Relaxed structures: TiSnNbSe6

In TiSnNbSe6, every Se atom was replaced by S or Te. Each began in the structure of TiSnNbSe6, and the atoms and the lattice relaxed within its symmetry.

TiSnNbS6 (Cm), held on the lattice of TiSnNbSe6, relaxed in PBE+D3(BJ) (VASP):
{"group": "Cm", "cell": {"a": 19.359, "b": 3.565, "c": 5.866, "beta": 91.03}, "sites": [["Nb", "2a", 0.3432, 0, 0.0128], ["S", "2a", 0.0443, 0.5, 0.7599], ["S", "2a", 0.1006, 0, 0.2358], ["S", "2a", 0.2305, 0, 0.7646], ["S", "2a", 0.2863, 0.5, 0.2405], ["S", "2a", 0.3884, 0.5, 0.757], ["S", "2a", 0.4465, 0, 0.2448], ["Sn", "2a", 0.1639, 0.5, 0.9932], ["Ti", "2a", 0.4962, 0.5, 0.9914]]}
